Relaxed structures: WMoTe4

Biaxial strain was applied to WMoTe4 in the (0001) plane. Positive strain is tensile. The atoms and the rest of the lattice relaxed, so that the only stress is the imposed one.

WMoTe4 (P-6m2), -3% biaxial strain in the (0001) plane, relaxed in rev-vdW-DF2 (Quantum ESPRESSO):
{"group": "P-6m2", "cell": {"a": 3.443, "c": 14.328}, "sites": [["Mo", "1a", 0, 0, 0], ["Te", "2g", 0, 0, 0.3696], ["Te", "2h", "1/3", "2/3", 0.1297], ["W", "1d", "1/3", "2/3", 0.5]]}

WMoTe4 (P-6m2), -1.5% biaxial strain in the (0001) plane, relaxed in rev-vdW-DF2 (Quantum ESPRESSO):
{"group": "P-6m2", "cell": {"a": 3.496, "c": 14.213}, "sites": [["Mo", "1a", 0, 0, 0], ["Te", "2g", 0, 0, 0.3701], ["Te", "2h", "1/3", "2/3", 0.1293], ["W", "1d", "1/3", "2/3", 0.5]]}

WMoTe4 (P-6m2), +1.5% biaxial strain in the (0001) plane, relaxed in rev-vdW-DF2 (Quantum ESPRESSO):
{"group": "P-6m2", "cell": {"a": 3.603, "c": 13.999}, "sites": [["Mo", "1a", 0, 0, 0], ["Te", "2g", 0, 0, 0.3712], ["Te", "2h", "1/3", "2/3", 0.1283], ["W", "1d", "1/3", "2/3", 0.5]]}

WMoTe4 (P-6m2), +3% biaxial strain in the (0001) plane, relaxed in rev-vdW-DF2 (Quantum ESPRESSO):
{"group": "P-6m2", "cell": {"a": 3.656, "c": 13.891}, "sites": [["Mo", "1a", 0, 0, 0], ["Te", "2g", 0, 0, 0.3717], ["Te", "2h", "1/3", "2/3", 0.128], ["W", "1d", "1/3", "2/3", 0.5]]}

WMoTe4 (P-6m2), +3% biaxial strain in the (0001) plane, other dimensions held, relaxed in rev-vdW-DF2 (Quantum ESPRESSO) (doubtful):
{"group": "P-6m2", "cell": {"a": 3.656, "c": 14.097}, "sites": [["Mo", "1a", 0, 0, 0], ["Te", "2g", 0, 0, 0.3734], ["Te", "2h", "1/3", "2/3", 0.1263], ["W", "1d", "1/3", "2/3", 0.5]]}
